Relaxed structures: LaTiFe4Si4

A uniaxial stress strained LaTiFe4Si4 along [010]. Positive strain is tensile. Indices refer to the conventional cell of the ordered crystal (C2/m). On the tetragonal axes of the simpler crystal in which Ti and La aren't told apart, [010] is of the type <100>. The atoms and the rest of the lattice relaxed, so that the only stress is the imposed one.

LaTiFe4Si4 (C2/m), -1.5% uniaxial strain along [010], spin-polarized, relaxed in PBE (VASP):
{"group": "C2/m", "cell": {"a": 10.285, "b": 3.872, "c": 7.855, "beta": 111.71}, "sites": [["Fe", "4i", 0.2454, 0.5, 0.1287], ["Fe", "4i", 0.2468, 0, 0.3814], ["La", "2a", 0, 0, 0], ["Si", "4i", 0.1226, 0.5, 0.3243], ["Si", "4i", 0.1357, 0.5, 0.8065], ["Ti", "2c", 0, 0, 0.5]]}

LaTiFe4Si4 (C2/m), +1.5% uniaxial strain along [010], relaxed in PBE (VASP):
{"group": "C2/m", "cell": {"a": 10.152, "b": 3.99, "c": 7.809, "beta": 111.84}, "sites": [["Fe", "4i", 0.2439, 0, 0.3797], ["Fe", "4i", 0.2498, 0, 0.8689], ["La", "2a", 0, 0, 0], ["Si", "4i", 0.1253, 0.5, 0.3243], ["Si", "4i", 0.1371, 0.5, 0.8087], ["Ti", "2c", 0, 0, 0.5]]}

LaTiFe4Si4 (C2/m), +3% uniaxial strain along [010], relaxed in PBE (VASP):
{"group": "C2/m", "cell": {"a": 10.102, "b": 4.049, "c": 7.771, "beta": 111.79}, "sites": [["Fe", "4i", 0.2418, 0, 0.379], ["Fe", "4i", 0.2476, 0, 0.8675], ["La", "2a", 0, 0, 0], ["Si", "4i", 0.1258, 0.5, 0.3243], ["Si", "4i", 0.1378, 0.5, 0.8096], ["Ti", "2c", 0, 0, 0.5]]}

LaTiFe4Si4 (C2/m), +3% uniaxial strain along [010], other dimensions held, relaxed in PBE (VASP):
{"group": "C2/m", "cell": {"a": 10.218, "b": 4.049, "c": 7.831, "beta": 111.77}, "sites": [["Fe", "4i", 0.243, 0, 0.3792], ["Fe", "4i", 0.2483, 0, 0.868], ["La", "2a", 0, 0, 0], ["Si", "4i", 0.1265, 0.5, 0.3244], ["Si", "4i", 0.138, 0.5, 0.8098], ["Ti", "2c", 0, 0, 0.5]]}
